Crystal record: MgV2Se4 (Fd-3m)

This crystal was modelled from MgV2O4 (Fd-3m) by replacing O by Se.

VASP relaxed the cell in r2SCAN, with PBE PAW potentials (Mg, V_sv, Se), a 520 eV cutoff, Gaussian smearing of 0.1 eV. That geometry also served for LAK (VASP). A copy was also relaxed with PBEsol (VASP).

Computing times, on virtual CPUs of a shared Intel Xeon server
Method | k-points | One run
r2SCAN (VASP) | 6×6×6 | not given
r2SCAN (GPAW) | 6×6×6 | 16 min on 8 CPUs
PBEsol (VASP) | 6×6×6 | not given
LAK (VASP) | 6×6×6 | not given
mBEEF (VASP) | 6×6×6 | not given
PBEsol+DMFT (w2dynamics) | 6×6×6 | not given
One run is the wall time to compute the 14-atom cell from scratch, at fixed geometry with those k-points, plus any analysis of its bands, orbitals and charges, which differs between methods. DMFT's k-points and times are for primitive cells, which can have fewer atoms, and one run covers its bands and all the iterations of its loop.

A machine-learned potential finds that this structure, once disturbed, distorts and gains at least 13 meV per atom. The density of states is a broadened average over interpolated bands, and can be 20% or more from the value at the Fermi level itself. Bulk MgV2Se4 was computed with parallel spins. At its relaxed geometry under PBEsol, one antiparallel start ends about 45 meV per magnetic atom higher, and no other order was tried.

The crystal is cubic, Fd-3m (No. 227, origin choice 1), with a = 10.761 Å. Its sites are Se 32e (0.1144, 0.1144, 0.3856); Mg 8a (0, 0, 0); V 16d (0.1250, 0.1250, 0.6250).

Property | Method and value
Formation energy (eV/atom) | r2SCAN gives −1.057, PBEsol gives −0.747
Spin moment per atom (μB) | r2SCAN gives 0.57, PBEsol gives 0.57, LAK gives 0.57
Volume per atom (Å³) | r2SCAN gives 22.25, PBEsol gives 21.63
Density of states within 0.4 eV of E_F (states/eV per atom) | r2SCAN gives 0.67, PBEsol gives 0.82, LAK gives 0.61

It has no band gap in r2SCAN, and the states at the Fermi level are mainly V d. The hybrid HSE06 in the program VASP has no result, as it failed a test of convergence. Dynamical mean-field theory (PBEsol+DMFT in w2dynamics; U = 5.8 eV and J = 0.64 eV on V d; a static U of 3 eV on Se p) describes the paramagnet at 600 K. Such results depend on U and J, and some true Mott insulators stay metals. The paramagnet is a bad metal, in which d electrons of V scatter too strongly to form quasiparticles, so it has no mass enhancement. It has unscreened d moments of up to 2.1 μB.